Relaxed structures: TlNO2

Biaxial strain was applied to TlNO2 in the (0001) plane. Positive strain is tensile. The atoms and the rest of the lattice relaxed, so that the only stress is the imposed one.

TlNO2 (P3121), relaxed in HSE06 (VASP):
{"group": "P3_121", "cell": {"a": 5.684, "c": 7.499}, "sites": [["N", "3b", 0, 0.3092, "1/6"], ["O", "6c", 0.1195, 0.4871, 0.0498], ["Tl", "3a", 0, 0.3043, "2/3"]]}

TlNO2 (P3121), relaxed in PBEsol (Quantum ESPRESSO):
{"group": "P3_121", "cell": {"a": 5.49, "c": 7.3}, "sites": [["N", "3b", 0, 0.3062, "1/6"], ["O", "6c", 0.1217, 0.4899, 0.0445], ["Tl", "3a", 0, 0.2866, "2/3"]]}

TlNO2 (P3121), relaxed in SG4 (VASP):
{"group": "P3_121", "cell": {"a": 5.535, "c": 7.366}, "sites": [["N", "3b", 0, 0.3059, "1/6"], ["O", "6c", 0.1212, 0.4888, 0.0456], ["Tl", "3a", 0, 0.2891, "2/3"]]}

TlNO2 (P3121), -2.4% biaxial strain in the (0001) plane, relaxed in HSE06 (VASP):
{"group": "P3_121", "cell": {"a": 5.549, "c": 7.711}, "sites": [["N", "3b", 0, 0.3055, "1/6"], ["O", "6c", 0.1176, 0.485, 0.051], ["Tl", "3a", 0, 0.299, "2/3"]]}

TlNO2 (P3121), -2.4% biaxial strain in the (0001) plane, relaxed in PBEsol (Quantum ESPRESSO):
{"group": "P3_121", "cell": {"a": 5.359, "c": 7.477}, "sites": [["N", "3b", 0, 0.3028, "1/6"], ["O", "6c", 0.1209, 0.4888, 0.0458], ["Tl", "3a", 0, 0.2836, "2/3"]]}

TlNO2 (P3121), -2.4% biaxial strain in the (0001) plane, relaxed in r2SCAN (VASP):
{"group": "P3_121", "cell": {"a": 5.418, "c": 7.503}, "sites": [["N", "3b", 0, 0.3045, "1/6"], ["O", "6c", 0.1208, 0.4905, 0.0466], ["Tl", "3a", 0, 0.2916, "2/3"]]}

TlNO2 (P3121), -2.4% biaxial strain in the (0001) plane, relaxed in SG4 (VASP):
{"group": "P3_121", "cell": {"a": 5.401, "c": 7.553}, "sites": [["N", "3b", 0, 0.3027, "1/6"], ["O", "6c", 0.1204, 0.488, 0.0471], ["Tl", "3a", 0, 0.2856, "2/3"]]}

TlNO2 (P3121), -1.2% biaxial strain in the (0001) plane, relaxed in HSE06 (VASP):
{"group": "P3_121", "cell": {"a": 5.618, "c": 7.588}, "sites": [["N", "3b", 0, 0.3079, "1/6"], ["O", "6c", 0.119, 0.4869, 0.0504], ["Tl", "3a", 0, 0.302, "2/3"]]}

TlNO2 (P3121), -1.2% biaxial strain in the (0001) plane, relaxed in PBEsol (Quantum ESPRESSO):
{"group": "P3_121", "cell": {"a": 5.425, "c": 7.379}, "sites": [["N", "3b", 0, 0.3043, "1/6"], ["O", "6c", 0.1208, 0.4889, 0.0448], ["Tl", "3a", 0, 0.2851, "2/3"]]}

TlNO2 (P3121), -1.2% biaxial strain in the (0001) plane, relaxed in r2SCAN (VASP):
{"group": "P3_121", "cell": {"a": 5.485, "c": 7.408}, "sites": [["N", "3b", 0, 0.307, "1/6"], ["O", "6c", 0.1225, 0.4926, 0.0465], ["Tl", "3a", 0, 0.2935, "2/3"]]}

TlNO2 (P3121), -1.2% biaxial strain in the (0001) plane, relaxed in SG4 (VASP):
{"group": "P3_121", "cell": {"a": 5.468, "c": 7.453}, "sites": [["N", "3b", 0, 0.304, "1/6"], ["O", "6c", 0.1204, 0.4879, 0.0461], ["Tl", "3a", 0, 0.2872, "2/3"]]}

TlNO2 (P3121), +1.2% biaxial strain in the (0001) plane, relaxed in HSE06 (VASP):
{"group": "P3_121", "cell": {"a": 5.754, "c": 7.423}, "sites": [["N", "3b", 0, 0.3106, "1/6"], ["O", "6c", 0.1197, 0.4873, 0.0494], ["Tl", "3a", 0, 0.3077, "2/3"]]}

TlNO2 (P3121), +1.2% biaxial strain in the (0001) plane, relaxed in PBEsol (Quantum ESPRESSO):
{"group": "P3_121", "cell": {"a": 5.556, "c": 7.227}, "sites": [["N", "3b", 0, 0.3082, "1/6"], ["O", "6c", 0.1225, 0.4909, 0.0443], ["Tl", "3a", 0, 0.2879, "2/3"]]}

TlNO2 (P3121), +1.2% biaxial strain in the (0001) plane, relaxed in r2SCAN (VASP):
{"group": "P3_121", "cell": {"a": 5.618, "c": 7.256}, "sites": [["N", "3b", 0, 0.3114, "1/6"], ["O", "6c", 0.1252, 0.4956, 0.0465], ["Tl", "3a", 0, 0.2976, "2/3"]]}

TlNO2 (P3121), +1.2% biaxial strain in the (0001) plane, relaxed in SG4 (VASP):
{"group": "P3_121", "cell": {"a": 5.6, "c": 7.298}, "sites": [["N", "3b", 0, 0.3077, "1/6"], ["O", "6c", 0.1216, 0.4895, 0.0453], ["Tl", "3a", 0, 0.2909, "2/3"]]}

TlNO2 (P3121), +2.4% biaxial strain in the (0001) plane, relaxed in HSE06 (VASP):
{"group": "P3_121", "cell": {"a": 5.822, "c": 7.359}, "sites": [["N", "3b", 0, 0.312, "1/6"], ["O", "6c", 0.1206, 0.4879, 0.0494], ["Tl", "3a", 0, 0.3115, "2/3"]]}

TlNO2 (P3121), +2.4% biaxial strain in the (0001) plane, relaxed in PBEsol (Quantum ESPRESSO):
{"group": "P3_121", "cell": {"a": 5.622, "c": 7.161}, "sites": [["N", "3b", 0, 0.3103, "1/6"], ["O", "6c", 0.1232, 0.492, 0.0442], ["Tl", "3a", 0, 0.2893, "2/3"]]}

TlNO2 (P3121), +2.4% biaxial strain in the (0001) plane, relaxed in r2SCAN (VASP):
{"group": "P3_121", "cell": {"a": 5.685, "c": 7.196}, "sites": [["N", "3b", 0, 0.314, "1/6"], ["O", "6c", 0.1262, 0.4975, 0.0467], ["Tl", "3a", 0, 0.2999, "2/3"]]}

TlNO2 (P3121), +2.4% biaxial strain in the (0001) plane, relaxed in SG4 (VASP):
{"group": "P3_121", "cell": {"a": 5.667, "c": 7.235}, "sites": [["N", "3b", 0, 0.3096, "1/6"], ["O", "6c", 0.1221, 0.4903, 0.0452], ["Tl", "3a", 0, 0.2929, "2/3"]]}

TlNO2 (P3121), +2.4% biaxial strain in the (0001) plane, other dimensions held, relaxed in HSE06 (VASP):
{"group": "P3_121", "cell": {"a": 5.822, "c": 7.5}, "sites": [["N", "3b", 0, 0.311, "1/6"], ["O", "6c", 0.1208, 0.487, 0.0517], ["Tl", "3a", 0, 0.3149, "2/3"]]}

TlNO2 (P3121), +2.4% biaxial strain in the (0001) plane, other dimensions held, relaxed in PBEsol (Quantum ESPRESSO):
{"group": "P3_121", "cell": {"a": 5.622, "c": 7.299}, "sites": [["N", "3b", 0, 0.3086, "1/6"], ["O", "6c", 0.1209, 0.4891, 0.0453], ["Tl", "3a", 0, 0.2912, "2/3"]]}

TlNO2 (P3121), +2.4% biaxial strain in the (0001) plane, other dimensions held, relaxed in r2SCAN (VASP):
{"group": "P3_121", "cell": {"a": 5.685, "c": 7.326}, "sites": [["N", "3b", 0, 0.3127, "1/6"], ["O", "6c", 0.1245, 0.4952, 0.048], ["Tl", "3a", 0, 0.3025, "2/3"]]}

TlNO2 (P3121), +2.4% biaxial strain in the (0001) plane, other dimensions held, relaxed in SG4 (VASP):
{"group": "P3_121", "cell": {"a": 5.667, "c": 7.37}, "sites": [["N", "3b", 0, 0.3085, "1/6"], ["O", "6c", 0.1202, 0.4882, 0.0465], ["Tl", "3a", 0, 0.2948, "2/3"]]}
